ScBiMn2O6 (R3)

The starting structure is that of ScSbNi2O6 (R3), with Ni replaced by Mn, and Sb replaced by Bi.

Method
VASP relaxed the atoms and the lattice in PBE+U, with PBE PAW potentials (O, Sc_sv, Mn_pv, Bi), a 520 eV cutoff, Gaussian smearing of 0.05 eV, U = 3.9 eV on Mn d and 5×5×5 k-points along the computed cell's own vectors. r2SCAN was run once at that geometry, with no U, from the same starting spins. The spins are collinear and spin–orbit coupling is left out, so no moment has an orbital part. An atom's moment is the part within a sphere round it, so the atoms' moments needn't add up to the cell's. In a test, such moments on V to Ni lay typically 0.2 to 0.4 μB from measured ordered moments. In a test, a search of spin orders like the one below ended with antiparallel spins for three in four known antiferromagnets, and with parallel ones for seven in eight ferromagnets.

Computing times, on virtual CPUs of a shared Intel Xeon server
Method | k-points | Work | Runs | Total CPU time
PBE+U (VASP) | 5×5×5 | 1 cell of 10 atoms, relaxed | 5 | 66 min
r2SCAN (VASP) | 5×5×5 | 1 cell of 10 atoms, fixed geometry | 1 | 8.8 min
A total includes any relaxation, mostly from another method's geometry, and further runs for band edges, spin states, other properties or references, whose cells and meshes can differ.

The PBE+U formation energy is against the pure elements, each relaxed by the same method but with no U on Mn. It includes the fitted corrections of Wang et al. (2021) that the Materials Project uses: −0.687 eV for each O and −1.668 eV for each Mn. In a test on known compounds, such values lay typically 0.05 eV per atom from measured enthalpies, and over 0.18 in one case of ten. It doesn't show whether the crystal is stable against other compounds.

Structure
The crystal is trigonal, R3 (No. 146, hexagonal axes), with a = 5.419 Å, c = 14.360 Å. These and the sites are of the conventional cell, and the computed one has 10 atoms.

Element | Site | Position | Spin moment in PBE+U (μB) | Spin moment in r2SCAN (μB)
O | 9b | 0.0804, 0.3260, 0.0848 | −0.04 | 0.01
O | 9b | 0.0347, 0.6526, 0.2423 | −0.03 | 0.02
Sc | 3a | 0, 0, 0.1879 | 0.04 | 0.04
Mn | 3a | 0, 0, 0.4889 | 3.47 | 3.27
Mn | 3a | 0, 0, 0.9769 | 4.47 | 4.33
Bi | 3a | 0, 0, 0.7032 | 0.02 | 0.02

Results
Net spin moment of the 10-atom cell: PBE+U gives 8.00 μB, r2SCAN gives 7.99 μB
Formation energy: PBE+U gives −2.353 eV/atom
Volume: PBE+U gives 12.17 Å³ per atom

In PBE+U the state given has parallel spins, and a gap at the computed k-points. Its spins started with sizes of 5 μB on Mn. The crystal was first relaxed from a start with parallel spins, and two other patterns of signs were then tried at that geometry. The first state is the one given. The nearest other had antiparallel spins that cancel, and lay 44 meV per atom of Mn above it. An order that wasn't tried may lie lower. The relaxation kept the symmetry of the atoms and their starting spins. Any distortions of under 0.02 Å were then averaged out.